Tetragonal HfMnRhFe from first principles

This crystal was built from HfMnRhCo (F-43m) by replacing Co by Fe, then rearranging the Mn and Hf atoms into a pattern of space group P-42m.

We optimised the atoms and lattice with plane-wave PBEsol in Quantum ESPRESSO, keeping the symmetry. For comparison we relaxed it with the machine-learned potential SevenNet-l3i5.

Computing times, on virtual CPUs of a shared Intel Xeon server
Method | k-points | One run
PBEsol (Quantum ESPRESSO) | 5×5×5 | 6.1 min on 16 CPUs
r2SCAN (VASP) | 5×5×5 | not given
SevenNet-l3i5 | n/a | under 1 s on 1 CPU
One run is the wall time to compute the 16-atom cell from scratch, at fixed geometry with those k-points, plus any analysis of its bands, orbitals and charges, which differs between methods.

The formation energy's elemental references include antiferromagnetic fcc Mn. The density of states is a broadened average over interpolated bands, and can be 20% or more from the value at the Fermi level itself. The spins were started parallel, and another order may lie lower.

{"space_group": "P-42m (No. 111)", "abc_angstrom": [6.138, 6.138, 5.982], "angles": [90, 90, 90], "sites": [["Mn", "1b", 0.5, 0.5, 0.5], ["Mn", "2e", 0, 0.5, 0], ["Hf", "1c", 0, 0, 0.5], ["Fe", "4n", 0.2469, 0.2469, 0.2386], ["Rh", "4n", 0.2475, 0.7525, 0.2421], ["Mn", "1a", 0, 0, 0], ["Hf", "2f", 0, 0.5, 0.5], ["Hf", "1d", 0.5, 0.5, 0]]}

Property | Method and value
Formation energy (eV/atom) | PBEsol gives −0.263, SevenNet-l3i5 gives −0.345
Spin moment per atom (μB) | PBEsol gives 1.06
Volume per atom (Å³) | PBEsol gives 14.09, SevenNet-l3i5 gives 14.70
Density of states within 0.4 eV of E_F (states/eV per atom) | PBEsol gives 0.81

It has no band gap in PBEsol, and the states at the Fermi level are mainly Fe d and Mn d.

At 0 K, SevenNet-l3i5 finds it unstable, with imaginary vibration at the zone centre (down to 28i cm⁻¹). In PBEsol another ordering, of space group F-43m, lies 12 meV/atom lower.